Computed properties of LiAuO2 (C2/m)

This crystal was derived from KAuO2 (C2/m) by replacing K by Li.

How was it computed?
Structure relaxed by HSE06 in the program VASP. Also run on that structure: RPA@r2SCAN (VASP). Relaxed separately: r2SCAN (VASP).

Computing times, on virtual CPUs of a shared Intel Xeon server
Method | k-points | One run
HSE06 (VASP) | 4×4×2 | 2.5 min on 1 CPU
r2SCAN (VASP) | 13×13×6 | 2.9 min on 1 CPU
TASK (VASP) | 13×13×6 | 2.9 min on 1 CPU
RPA@r2SCAN (VASP) | n/a | 20 min on 8 CPUs
HSE06+BSE (VASP) | 12×12×6 | 40 min on 16 CPUs
One run is the wall time to compute the 4-atom cell from scratch, at fixed geometry with those k-points, plus any analysis of its bands, orbitals and charges, which differs between methods. Semilocal runs correct the energies, forces and stresses of HSE06 (VASP) for a coarse k-mesh, and a single run's time leaves them out. The time of a method with +BSE in its name includes its semilocal bands and screening, but not the run whose gap it borrows. The RPA's time for a cell covers about twenty starts of its program, on the primitive cell and several k-meshes, which count as one run.

The cell's proportions changed by 24% as it relaxed. A machine-learned potential finds that this structure, once disturbed, distorts and gains at least 12 meV per atom. The RPA's numerical error is about 5 meV per atom in a crystal with a clear gap and 15 in one without, or at times three times that, so it doesn't resolve smaller differences. Optical values are for the mean permittivity over polarisations, from direct transitions, broadened by 0.1 eV or more, and lack excitons, local fields and phonons. They have a k-mesh of their own (24×24×12), which can leave them a few per cent off. For HSE06 they come from its own bands, often on a coarser mesh. The onset of absorption is not the band gap. In tests on known crystals, it was typically 23% too low in PBEsol and 8% too low in r2SCAN, but 9% too high with the hybrid HSE06. In tests on transparent crystals, the index at 589 nm was typically 11% too high in PBEsol and 6% too high in r2SCAN, and 3 or 4% off with the hybrid HSE06. The HSE06 k-mesh is coarse, which can put its gap about 0.1 eV off.

Where are the atoms?
data_LiAuO2
_symmetry_space_group_name_H-M 'C2/m'
_symmetry_Int_Tables_number 12
_cell_length_a 6.005
_cell_length_b 2.975
_cell_length_c 5.797
_cell_angle_alpha 90
_cell_angle_beta 118.65
_cell_angle_gamma 90
loop_
_atom_site_label
_atom_site_fract_x
_atom_site_fract_y
_atom_site_fract_z
O1 0.3873 0 0.2362
Li1 0 0 0
Au1 0 0 0.5

What does the calculation predict?
Property | HSE06 | r2SCAN | RPA@r2SCAN
Band gap (eV) | 3.04 | 1.59 | n/a
Formation energy (eV/atom) | −0.802 | −0.981 | −0.886
Volume per atom (Å³) | 11.36 | 11.22 | n/a
Onset of strong absorption (10 per μm), in eV | 3.69 | 2.34 | n/a
Reflectance at 589 nm (%) | 15.1 | 24.8 | n/a
Refractive index at 589 nm | 2.27 | 2.98 | n/a

In HSE06 the gap is indirect; the valence edge is mainly O p and Au d. Excitons were added by the Bethe-Salpeter equation (HSE06+BSE, in VASP), on r2SCAN bands moved rigidly to the gap of HSE06. In tests, such excitons' binding energies lay 10 to 90% above those of published calculations. The ions are held still. In a polar crystal their screening weakens the real binding, at times severalfold if it is well under 1 eV. In HSE06+BSE, the lowest direct exciton's binding energy is 1.14 eV. The binding energy counts from the smallest direct gap, and that exciton is dark or weak.

What is known of its stability?
At 0 K, PBEsol in the program VASP finds it unstable, with imaginary vibration at the zone centre (down to 112i cm⁻¹).